Relaxed structures: HfTa2SnSe8

In HfTa2SnSe8, every Hf atom was replaced by Ti, Zr or Mo. Each began in the structure of HfTa2SnSe8, and the atoms and the lattice relaxed within its symmetry.

HfTa2SnSe8 (P2/m), relaxed in r2SCAN+rVV10 (VASP):
{"group": "P2/m", "cell": {"a": 8.937, "b": 3.652, "c": 9.126, "beta": 94.17}, "sites": [["Hf", "1a", 0, 0, 0], ["Se", "2m", 0.1958, 0, 0.5586], ["Se", "2m", 0.293, 0, 0.9637], ["Se", "2n", 0.0445, 0.5, 0.2087], ["Se", "2n", 0.4739, 0.5, 0.2691], ["Sn", "1g", 0.5, 0, 0.5], ["Ta", "2n", 0.2496, 0.5, 0.7587]]}

HfTa2SnSe8 (P2/m), relaxed in rev-vdW-DF2 (VASP):
{"group": "P2/m", "cell": {"a": 8.892, "b": 3.64, "c": 9.099, "beta": 94.91}, "sites": [["Hf", "1a", 0, 0, 0], ["Se", "2m", 0.1907, 0, 0.5569], ["Se", "2m", 0.2954, 0, 0.9673], ["Se", "2n", 0.0494, 0.5, 0.2114], ["Se", "2n", 0.4734, 0.5, 0.2625], ["Sn", "1g", 0.5, 0, 0.5], ["Ta", "2n", 0.2471, 0.5, 0.7596]]}

TiTa2SnSe8 (P2/m), relaxed in rev-vdW-DF2 (VASP):
{"group": "P2/m", "cell": {"a": 8.829, "b": 3.573, "c": 8.838, "beta": 92.57}, "sites": [["Se", "2m", 0.0252, 0, 0.7099], ["Se", "2m", 0.447, 0, 0.8077], ["Se", "2n", 0.2081, 0.5, 0.0605], ["Se", "2n", 0.2684, 0.5, 0.479], ["Sn", "1g", 0.5, 0, 0.5], ["Ta", "2n", 0.23, 0.5, 0.7763], ["Ti", "1a", 0, 0, 0]]}

ZrTa2SnSe8 (P2/m), relaxed in rev-vdW-DF2 (VASP):
{"group": "P2/m", "cell": {"a": 8.885, "b": 3.647, "c": 9.08, "beta": 94.92}, "sites": [["Se", "2m", 0.1912, 0, 0.5561], ["Se", "2m", 0.298, 0, 0.9668], ["Se", "2n", 0.0499, 0.5, 0.2149], ["Se", "2n", 0.4733, 0.5, 0.264], ["Sn", "1g", 0.5, 0, 0.5], ["Ta", "2n", 0.2454, 0.5, 0.7599], ["Zr", "1a", 0, 0, 0]]}

MoTa2SnSe8 (P2/m), unstable to distortion according to a learned potential, relaxed in rev-vdW-DF2 (VASP):
{"group": "P2/m", "cell": {"a": 8.659, "b": 3.531, "c": 8.949, "beta": 91.09}, "sites": [["Mo", "1a", 0, 0, 0], ["Se", "2m", 0.0164, 0, 0.2936], ["Se", "2m", 0.4381, 0, 0.1986], ["Se", "2n", 0.2136, 0.5, 0.933], ["Se", "2n", 0.2682, 0.5, 0.5142], ["Sn", "1g", 0.5, 0, 0.5], ["Ta", "2n", 0.2098, 0.5, 0.2105]]}
